Relaxed structures: InAl4BAs6

In InAl4BAs6, one In atom in 4 was replaced by Ti, Zn or Sn. All runs used one cell of 48 atoms, in which the atoms and the lattice relaxed.

InAl4BAs6 (P3m1), relaxed in HSE06:
{"group": "P3m1", "cell": {"a": 3.969, "c": 19.598}, "sites": [["Al", "1a", 0, 0, 0.4989], ["Al", "1a", 0, 0, 0.9937], ["Al", "1b", "1/3", "2/3", 0.1619], ["Al", "1c", "2/3", "1/3", 0.3303], ["As", "1a", 0, 0, 0.3736], ["As", "1a", 0, 0, 0.8678], ["As", "1b", "1/3", "2/3", 0.0367], ["As", "1b", "1/3", "2/3", 0.5416], ["As", "1c", "2/3", "1/3", 0.2052], ["As", "1c", "2/3", "1/3", 0.7303], ["B", "1c", "2/3", "1/3", 0.8348], ["In", "1b", "1/3", "2/3", 0.6751]]}

Ti substituting for In in InAl4BAs6 (P3m1), 1 in 4, spin-polarized, relaxed in r2SCAN:
{"group": "P3m1", "cell": {"a": 7.902, "c": 19.632}, "sites": [["Al", "1a", 0, 0, 0.8381], ["Al", "1b", "1/3", "2/3", 0.0073], ["Al", "1b", "1/3", "2/3", 0.5014], ["Al", "1c", "2/3", "1/3", 0.6708], ["Al", "3d", 0.0006, 0.5003, 0.8385], ["Al", "3d", 0.1667, 0.3334, 0.67], ["Al", "3d", 0.3329, 0.1665, 0.5021], ["Al", "3d", 0.3333, 0.1667, 0.0061], ["As", "1a", 0, 0, 0.459], ["As", "1a", 0, 0, 0.9629], ["As", "1b", "1/3", "2/3", 0.1334], ["As", "1b", "1/3", "2/3", 0.6263], ["As", "1c", "2/3", "1/3", 0.2688], ["As", "1c", "2/3", "1/3", 0.7955], ["As", "3d", 0.0008, 0.5004, 0.9633], ["As", "3d", 0.1553, 0.3105, 0.2684], ["As", "3d", 0.1667, 0.3334, 0.7948], ["As", "3d", 0.3341, 0.1671, 0.6269], ["As", "3d", 0.3344, 0.1672, 0.1315], ["As", "3d", 0.5002, 0.0003, 0.4585], ["B", "1c", "2/3", "1/3", 0.164], ["B", "3d", 0.167, 0.334, 0.1631], ["In", "3d", 0.0036, 0.5018, 0.3246], ["Ti", "1a", 0, 0, 0.3296]]}

Ti substituting for In in InAl4BAs6 (P3m1), 1 in 4, spin-polarized, relaxed in PBEsol:
{"group": "P3m1", "cell": {"a": 7.864, "c": 19.64}, "sites": [["Al", "1a", 0, 0, 0.8383], ["Al", "1b", "1/3", "2/3", 0.0088], ["Al", "1b", "1/3", "2/3", 0.5009], ["Al", "1c", "2/3", "1/3", 0.6716], ["Al", "3d", 0.001, 0.5005, 0.839], ["Al", "3d", 0.1668, 0.3335, 0.6699], ["Al", "3d", 0.3332, 0.1666, 0.0067], ["Al", "3d", 0.3346, 0.1673, 0.502], ["As", "1a", 0, 0, 0.4602], ["As", "1a", 0, 0, 0.9629], ["As", "1b", "1/3", "2/3", 0.1348], ["As", "1b", "1/3", "2/3", 0.6256], ["As", "1c", "2/3", "1/3", 0.2683], ["As", "1c", "2/3", "1/3", 0.7961], ["As", "3d", 0.0012, 0.5006, 0.9637], ["As", "3d", 0.1509, 0.3017, 0.2672], ["As", "3d", 0.1668, 0.3336, 0.7946], ["As", "3d", 0.3336, 0.1668, 0.1322], ["As", "3d", 0.3348, 0.1674, 0.6267], ["As", "3d", 0.5001, 0.0002, 0.4572], ["B", "1c", "2/3", "1/3", 0.1638], ["B", "3d", 0.1662, 0.3324, 0.1626], ["In", "3d", 0.0065, 0.5033, 0.3237], ["Ti", "1a", 0, 0, 0.3324]]}

Zn substituting for In in InAl4BAs6 (P3m1), 1 in 4, spin-polarized, relaxed in r2SCAN:
{"group": "P3m1", "cell": {"a": 7.9, "c": 19.554}, "sites": [["Al", "1a", 0, 0, 0.838], ["Al", "1b", "1/3", "2/3", 0.0076], ["Al", "1b", "1/3", "2/3", 0.5011], ["Al", "1c", "2/3", "1/3", 0.668], ["Al", "3d", 0.1664, 0.3327, 0.6693], ["Al", "3d", 0.3265, 0.1632, 0.4995], ["Al", "3d", 0.3335, 0.1668, 0.0064], ["Al", "3d", 0.5001, 0.0002, 0.8378], ["As", "1a", 0, 0, 0.4507], ["As", "1a", 0, 0, 0.9633], ["As", "1b", "1/3", "2/3", 0.1343], ["As", "1b", "1/3", "2/3", 0.6264], ["As", "1c", "2/3", "1/3", 0.27], ["As", "1c", "2/3", "1/3", 0.7938], ["As", "3d", 0.0005, 0.5003, 0.9633], ["As", "3d", 0.1571, 0.3142, 0.2714], ["As", "3d", 0.1666, 0.3332, 0.7946], ["As", "3d", 0.3323, 0.1662, 0.6251], ["As", "3d", 0.3335, 0.1668, 0.1325], ["As", "3d", 0.5004, 0.0007, 0.4589], ["B", "1c", "2/3", "1/3", 0.1657], ["B", "3d", 0.1663, 0.3327, 0.1672], ["In", "3d", 0.0061, 0.5031, 0.3258], ["Zn", "1a", 0, 0, 0.3261]]}

Zn substituting for In in InAl4BAs6 (P3m1), 1 in 4, spin-polarized, relaxed in PBEsol:
{"group": "P3m1", "cell": {"a": 7.877, "c": 19.538}, "sites": [["Al", "1a", 0, 0, 0.8385], ["Al", "1b", "1/3", "2/3", 0.0086], ["Al", "1b", "1/3", "2/3", 0.5008], ["Al", "1c", "2/3", "1/3", 0.668], ["Al", "3d", 0.1663, 0.3327, 0.6694], ["Al", "3d", 0.3258, 0.1629, 0.4992], ["Al", "3d", 0.3336, 0.1668, 0.0073], ["Al", "3d", 0.5001, 0.0002, 0.8382], ["As", "1a", 0, 0, 0.4494], ["As", "1a", 0, 0, 0.9638], ["As", "1b", "1/3", "2/3", 0.1353], ["As", "1b", "1/3", "2/3", 0.6261], ["As", "1c", "2/3", "1/3", 0.2696], ["As", "1c", "2/3", "1/3", 0.7938], ["As", "3d", 0.0006, 0.5003, 0.9637], ["As", "3d", 0.1565, 0.3131, 0.2707], ["As", "3d", 0.1666, 0.3331, 0.7947], ["As", "3d", 0.3322, 0.1661, 0.6248], ["As", "3d", 0.3335, 0.1668, 0.1335], ["As", "3d", 0.5005, 0.0009, 0.4583], ["B", "1c", "2/3", "1/3", 0.1652], ["B", "3d", 0.1664, 0.3327, 0.1665], ["In", "3d", 0.0068, 0.5034, 0.3255], ["Zn", "1a", 0, 0, 0.3258]]}

Sn substituting for In in InAl4BAs6 (P3m1), 1 in 4, relaxed in r2SCAN:
{"group": "P3m1", "cell": {"a": 7.952, "c": 19.561}, "sites": [["Al", "1a", 0, 0, 0.8378], ["Al", "1b", "1/3", "2/3", 0.0069], ["Al", "1b", "1/3", "2/3", 0.5026], ["Al", "1c", "2/3", "1/3", 0.6702], ["Al", "3d", 0.167, 0.3339, 0.6702], ["Al", "3d", 0.3323, 0.1661, 0.0057], ["Al", "3d", 0.3346, 0.1673, 0.5021], ["Al", "3d", 0.5001, 0.0002, 0.8384], ["As", "1a", 0, 0, 0.4589], ["As", "1a", 0, 0, 0.9626], ["As", "1b", "1/3", "2/3", 0.1334], ["As", "1b", "1/3", "2/3", 0.6271], ["As", "1c", "2/3", "1/3", 0.2676], ["As", "1c", "2/3", "1/3", 0.7954], ["As", "3d", 0.0003, 0.5002, 0.9638], ["As", "3d", 0.0005, 0.5003, 0.4596], ["As", "3d", 0.1668, 0.3336, 0.7953], ["As", "3d", 0.1689, 0.3379, 0.2683], ["As", "3d", 0.3297, 0.1648, 0.1318], ["As", "3d", 0.3328, 0.1664, 0.6269], ["B", "1c", "2/3", "1/3", 0.1626], ["B", "3d", 0.1628, 0.3257, 0.1624], ["In", "3d", 0.5028, 0.0056, 0.3263], ["Sn", "1a", 0, 0, 0.3229]]}

Sn substituting for In in InAl4BAs6 (P3m1), 1 in 4, relaxed in PBEsol:
{"group": "P3m1", "cell": {"a": 7.93, "c": 19.538}, "sites": [["Al", "1a", 0, 0, 0.8381], ["Al", "1b", "1/3", "2/3", 0.0076], ["Al", "1b", "1/3", "2/3", 0.5022], ["Al", "1c", "2/3", "1/3", 0.6701], ["Al", "3d", 0.1669, 0.3339, 0.6702], ["Al", "3d", 0.3323, 0.1662, 0.0063], ["Al", "3d", 0.3344, 0.1672, 0.5017], ["Al", "3d", 0.5001, 0.0002, 0.8387], ["As", "1a", 0, 0, 0.4579], ["As", "1a", 0, 0, 0.963], ["As", "1b", "1/3", "2/3", 0.1343], ["As", "1b", "1/3", "2/3", 0.6268], ["As", "1c", "2/3", "1/3", 0.267], ["As", "1c", "2/3", "1/3", 0.7953], ["As", "3d", 0.0003, 0.5002, 0.9641], ["As", "3d", 0.0005, 0.5002, 0.459], ["As", "3d", 0.1668, 0.3337, 0.7953], ["As", "3d", 0.1696, 0.3393, 0.2679], ["As", "3d", 0.3303, 0.1652, 0.1326], ["As", "3d", 0.3326, 0.1663, 0.6266], ["B", "1c", "2/3", "1/3", 0.1622], ["B", "3d", 0.1633, 0.3266, 0.1623], ["In", "3d", 0.503, 0.0061, 0.3262], ["Sn", "1a", 0, 0, 0.3222]]}

Sn substituting for In in InAl4BAs6 (P3m1), 1 in 4, relaxed in HSE06:
{"group": "P3m1", "cell": {"a": 7.961, "c": 19.553}, "sites": [["Al", "1a", 0, 0, 0.8382], ["Al", "1b", "1/3", "2/3", 0.009], ["Al", "1b", "1/3", "2/3", 0.5016], ["Al", "1c", "2/3", "1/3", 0.6706], ["Al", "3d", 0.0002, 0.5001, 0.8392], ["Al", "3d", 0.1667, 0.3335, 0.6703], ["Al", "3d", 0.3328, 0.1664, 0.0066], ["Al", "3d", 0.3353, 0.1677, 0.5017], ["As", "1a", 0, 0, 0.4586], ["As", "1a", 0, 0, 0.9632], ["As", "1b", "1/3", "2/3", 0.1353], ["As", "1b", "1/3", "2/3", 0.6268], ["As", "1c", "2/3", "1/3", 0.268], ["As", "1c", "2/3", "1/3", 0.7959], ["As", "3d", 0.0005, 0.5003, 0.4586], ["As", "3d", 0.001, 0.5005, 0.9644], ["As", "3d", 0.1669, 0.3337, 0.7954], ["As", "3d", 0.1679, 0.3357, 0.2675], ["As", "3d", 0.3281, 0.1641, 0.1327], ["As", "3d", 0.3334, 0.1667, 0.6269], ["B", "1c", "2/3", "1/3", 0.1625], ["B", "3d", 0.1625, 0.325, 0.1612], ["In", "3d", 0.5016, 0.0033, 0.325], ["Sn", "1a", 0, 0, 0.3218]]}
